NaCaBO3 (C2/c)

This crystal was modelled from NaMgBO3 (C2/c) by replacing Mg by Ca.

Method
Structure relaxed by r2SCAN in the program VASP. Also run on that structure: the hybrid HSE06@PBE (GPAW). Relaxed separately: PBEsol (Quantum ESPRESSO) and the machine-learned potential SevenNet-l3i5+D3(BJ).

Computing times, on virtual CPUs of a shared Intel Xeon server
Method | k-points | One run
r2SCAN (VASP) | 6×6×5 | not given
PBEsol (Quantum ESPRESSO) | 6×6×5 | 4.2 min on 2 CPUs
LAK (VASP) | 6×6×5 | not given
HSE06@PBE (GPAW) | 4×4×3 | not given
SevenNet-l3i5+D3(BJ) | n/a | under 1 s on 1 CPU
One run is the wall time to compute the 12-atom cell from scratch, at fixed geometry with those k-points, plus any analysis of its bands, orbitals and charges, which differs between methods.

Properties
Band gap (eV): r2SCAN gives 3.94, HSE06@PBE gives 5.06, PBEsol gives 3.10
Formation energy (eV/atom): r2SCAN gives −2.760, PBEsol gives −2.591, SevenNet-l3i5+D3(BJ) gives −2.610
Volume per atom (Å³): r2SCAN gives 12.20, PBEsol gives 12.25, SevenNet-l3i5+D3(BJ) gives 12.18
Bulk modulus (GPa): SevenNet-l3i5+D3(BJ) gives 68
Harmonic-mean electron mass (m_e): r2SCAN gives 0.531, PBEsol gives 0.522

In r2SCAN the gap is direct; the valence edge is mainly O p; the conduction edge is mainly Na s, O s and Ca d.

Stability
At 0 K, SevenNet-l3i5+D3(BJ) finds it unstable, with imaginary vibration at the zone centre (down to 51i cm⁻¹).

Structure
data_NaCaBO3
_symmetry_space_group_name_H-M 'C2/c'
_symmetry_Int_Tables_number 15
_cell_length_a 5.098
_cell_length_b 9.514
_cell_length_c 6.198
_cell_angle_alpha 90
_cell_angle_beta 103.03
_cell_angle_gamma 90
loop_
_atom_site_label
_atom_site_fract_x
_atom_site_fract_y
_atom_site_fract_z
B1 0 0.6742 0.25
O1 0.2957 0.1029 0.316
O2 0 0.1801 0.75
Na1 0 0.3206 0.25
Ca1 0 0 0

Na has 4 O at 2.54 to 2.55 Å; Ca has 6 O at 2.30 to 2.40 Å; B has 3 O at 1.38 to 1.39 Å.